Crystal record: Li4SrBi2 (R-3m)

The starting structure is a calculated one, made by putting other elements into a structure from the Materials Project or the Crystallography Open Database and relaxing it with the learned potential PET-OMat.

How was it computed?
The geometry is from HSE06 (our DFT code, 420 eV cutoff) under symmetry constraints. Single-point runs followed with the hybrid HSE12+SOC (our DFT code). Values from r2SCAN (our DFT code) and the machine-learned potential PET-MAD-S 1.6 follow a separate relaxation.

Computing times, on virtual CPUs of a shared AMD EPYC server
Method | k-points | One run
HSE06 (our DFT code) | 6×6×6 | 38 s on 4 CPUs
HSE06 (VASP) | 3×3×3 | not given
r2SCAN (our DFT code) | 6×6×6 | 30 s on 1 CPU
r2SCAN+rVV10 (our DFT code) | 6×6×6 | 15 s on 1 CPU
HSE12+SOC (our DFT code) | 3×3×3 | 2.1 min on 2 CPUs
PET-MAD-S 1.6 | n/a | under 1 s on 1 CPU
One run is the wall time to compute the 7-atom cell from scratch, at fixed geometry with those k-points, plus any analysis of its bands, orbitals and charges, which differs between methods. Semilocal runs correct the energies, forces and stresses of HSE06 (VASP) and HSE12+SOC (our DFT code) for a coarse k-mesh, and a single run's time leaves them out.

HSE12 is a refit of the screened hybrid HSE06, with more exact exchange.

Where are the atoms?
Trigonal, R-3m (No. 166, hexagonal axes), with a = 4.794 Å, c = 25.701 Å
Li 6c (0, 0, 0.1365), 6c (0, 0, 0.4297)
Sr 3a (0, 0, 0)
Bi 6c (0, 0, 0.2485)

What does the calculation predict?
Property | HSE06 | r2SCAN | HSE12+SOC | PET-MAD-S 1.6
Band gap (eV) | 0.97 | 0.91 | 0.52 | n/a
Formation energy (eV/atom) | −0.780 | −0.798 | n/a | −0.809
Volume per atom (Å³) | 24.36 | 24.61 | n/a | 24.58
Bulk modulus (GPa) | n/a | n/a | n/a | 28
Harmonic-mean electron mass (m_e) | n/a | 0.346 | 0.313 | n/a
Harmonic-mean hole mass (m_e) | n/a | 0.22 | 0.14 | n/a

In HSE06 the gap is indirect; the valence edge is mainly Bi p. r2SCAN-L in the program VASP has no result, as it failed a test of convergence.

What is known of its stability?
At 0 K, PBEsol in our DFT code finds no imaginary vibration at the zone centre.